Relaxed structures: SnSi5Ge6

One point defect at a time was put into SnSi5Ge6: Ge vacancy (site 1 of 6); Ge vacancy (site 5 of 6); O interstitial. The perfect cell has 36 atoms. Its lattice was held, and the atoms relaxed.

SnSi5Ge6 (P3m1), relaxed in PBEsol (VASP):
{"group": "P3m1", "cell": {"a": 3.963, "c": 19.692}, "sites": [["Ge", "1a", 0, 0, 0.1599], ["Ge", "1a", 0, 0, 0.511], ["Ge", "1a", 0, 0, 0.8353], ["Ge", "1b", "1/3", "2/3", 0.321], ["Ge", "1b", "1/3", "2/3", 0.673], ["Ge", "1b", "1/3", "2/3", 0.9975], ["Si", "1a", 0, 0, 0.0373], ["Si", "1a", 0, 0, 0.7127], ["Si", "1b", "1/3", "2/3", 0.1998], ["Si", "1b", "1/3", "2/3", 0.5503], ["Si", "1b", "1/3", "2/3", 0.8749], ["Sn", "1a", 0, 0, 0.3773]]}

A neutral Ge vacancy (site 1 of 6) in SnSi5Ge6 (P3m1), 36-atom cell, spin-polarized, relaxed in PBEsol (VASP):
{"group": "P31m", "cell": {"a": 6.864, "c": 19.692}, "sites": [["Ge", "1a", 0, 0, 0.4924], ["Ge", "1a", 0, 0, 0.8439], ["Ge", "2b", "1/3", "2/3", 0.1718], ["Ge", "2b", "1/3", "2/3", 0.4835], ["Ge", "2b", "1/3", "2/3", 0.8471], ["Ge", "3c", 0, 0.661, 0.6825], ["Ge", "3c", 0, 0.671, 0.0109], ["Ge", "3c", 0, 0.7058, 0.3206], ["Si", "1a", 0, 0, 0.1813], ["Si", "1a", 0, 0, 0.9675], ["Si", "2b", "1/3", "2/3", 0.294], ["Si", "2b", "1/3", "2/3", 0.9713], ["Si", "3c", 0, 0.6644, 0.8049], ["Si", "3c", 0, 0.6747, 0.4453], ["Si", "3c", 0, 0.6766, 0.135], ["Sn", "1a", 0, 0, 0.6267], ["Sn", "2b", "1/3", "2/3", 0.6202]]}

A neutral Ge vacancy (site 5 of 6) in SnSi5Ge6 (P3m1), 36-atom cell, spin-polarized, relaxed in PBEsol (VASP):
35
Lattice="0 6.8637 0 -5.9441 -3.4319 0 0 0 19.6923" pbc="T T T"
Ge -2.179 1.253 0.022
Si -4.117 -2.245 2.327
Si -0.118 4.681 2.327
Si -2.09 1.202 2.428
Ge -4.097 0.051 3.147
Ge -2.097 3.515 3.147
Ge -0.109 0.058 3.226
Si -4.026 0.018 5.597
Si -2.033 3.47 5.597
Si -0.044 0.021 5.659
Ge -3.994 -2.259 6.446
Ge -2.043 1.175 6.399
Ge -0.045 4.581 6.446
Si -1.975 1.135 8.839
Si -5.912 1.095 8.901
Si -3.908 4.565 8.901
Ge -5.926 3.416 9.589
Ge -3.904 -0.016 9.731
Ge -1.942 3.381 9.731
Sn -5.903 3.403 12.225
Sn -3.757 -0.036 12.44
Sn -1.851 3.265 12.44
Ge -5.816 1.138 13.486
Ge -3.898 4.461 13.486
Ge -1.749 1.005 13.819
Si -5.724 1.376 15.878
Si -4.058 4.262 15.878
Si -1.469 0.843 16.335
Ge -3.826 -0.121 16.488
Ge -1.812 3.367 16.488
Si -0.319 0.18 18.571
Si -4.152 0.114 18.88
Si -2.179 3.532 18.88
Ge -4.232 -2.2 19.561
Ge -0.214 4.758 19.561

A neutral O interstitial in SnSi5Ge6 (P3m1), 36-atom cell, relaxed in PBEsol (VASP):
37
Lattice="0 6.8637 0 -5.9441 -3.4319 0 0 0 19.6923" pbc="T T T"
Ge -5.879 1.192 0.037
Ge -1.907 1.176 0.037
Ge -3.903 -2.254 0.069
Si -5.865 1.213 2.443
Si -1.882 1.178 2.443
Si -3.891 -2.246 2.479
Ge -3.884 0.069 3.197
Ge -1.883 3.466 3.197
Ge -5.863 -3.385 3.304
Si -3.826 0.12 5.595
Si -1.809 3.49 5.595
Si -5.781 -3.338 5.742
Ge -3.723 -2.15 6.323
Ge -5.819 1.205 6.455
Ge -1.866 1.222 6.455
O -5.184 -2.993 8.686
Si -3.773 -2.178 8.706
Si -2.214 1.111 8.851
Si -0.145 4.391 8.851
Ge -0.501 -0.289 9.746
Ge -4.104 -0.02 9.672
Ge -2.069 3.32 9.672
Sn -5.936 -3.427 12.311
Sn -3.949 0.034 12.288
Sn -1.945 3.427 12.288
Ge -3.925 -2.266 13.36
Ge -5.928 1.154 13.42
Ge -1.965 1.153 13.42
Si -3.935 -2.272 15.752
Si -5.917 1.152 15.796
Si -1.96 1.163 15.796
Ge -5.909 -3.412 16.544
Ge -3.934 0.007 16.566
Ge -1.961 3.453 16.566
Si -5.874 -3.391 18.948
Si -3.901 0.029 18.974
Si -1.925 3.471 18.974
